Computed properties of BaZrIr (P4/nmm)

BaZrIr was modelled from BaZrPt (P4/nmm) by replacing Pt by Ir.

How was it computed?
r2SCAN: meta-GGA DFT (our DFT code), gave the structure
PBEsol: plane-wave DFT (our DFT code), relaxed for itself

Computing times, on virtual CPUs of a shared AMD EPYC server
Method | k-points | One run
r2SCAN (our DFT code) | 8×8×5 | 52 s on 1 CPU
PBEsol (our DFT code) | 8×8×5 | 32 s on 1 CPU
r2SCAN+SOC (our DFT code) | 8×8×5 | 1.7 min on 1 CPU
One run is the wall time to compute the 6-atom cell from scratch, at fixed geometry with those k-points, plus any analysis of its bands, orbitals and charges, which differs between methods.

The plasma energy is the unscreened one, from the bands' slopes on the Fermi surface, which was sampled on a fine grid of its own, and not on the k-mesh. It is not the plasmon's energy, which is shifted by transitions between bands. Among metals that have been measured, Drude fits to optical data mostly come within 10% of such values for simple and noble metals. They are up to about 40% lower for transition metals and their compounds, and lower still for strongly correlated ones. The mean over directions is a root mean square. Spin-orbit coupling can matter with Ir: in tests on metals with 5d elements, it lowered the plasma energy by 5% typically and 17% at most. The product ρλ of resistivity and mean free path follows from the Fermi surface alone, which was sampled on a fine grid of its own, and not on the k-mesh. It assumes one mean free path λ for all electrons, and gives neither ρ nor λ by itself. The smaller it is, the less resistivity a thin film's or wire's surfaces add. As a guide to real films it is rough: among metals that have been measured, fits to resistivity against thickness match it for some, and are larger for most, at times tenfold. The mean over directions is a harmonic one. Spin-orbit coupling can matter with Ir: in tests on W and Pt, it raised ρλ by 10 to 25%.

Where are the atoms?
The crystal is tetragonal (P4/nmm). Its primitive cell in JSON:
{"lattice_angstrom": [[4.6807, 0.0, 0.0], [0.0, 4.6807, 0.0], [0.0, 0.0, 7.7891]], "species": ["Zr", "Zr", "Ba", "Ba", "Ir", "Ir"], "fractional": [[0.0, 0.0, 0.0], [0.5, 0.5, 0.0], [0.5, 0.0, 0.3589], [0.0, 0.5, 0.6411], [0.5, 0.0, 0.831], [0.0, 0.5, 0.169]]}

What does the calculation predict?
Formation energy (eV/atom): r2SCAN gives −0.562, PBEsol gives −0.462
Volume per atom (Å³): r2SCAN gives 28.44, PBEsol gives 26.86
Drude plasma energy (mean over directions), in eV: r2SCAN gives 2.83, PBEsol gives 3.14
Resistivity times mean free path, ρλ (mean over directions), in 10⁻¹⁶ Ω m²: r2SCAN gives 19.6, PBEsol gives 17.0

It has no band gap in r2SCAN. Local-orbital BLYP in the program SIESTA disagrees on the volume per atom, giving 31.38 Å³. The hybrid HSE06 in our DFT code has no result, as it relaxes the crystal to another structure. The hybrid HISS+SOC in our DFT code has no result, as it relaxes the crystal to another structure.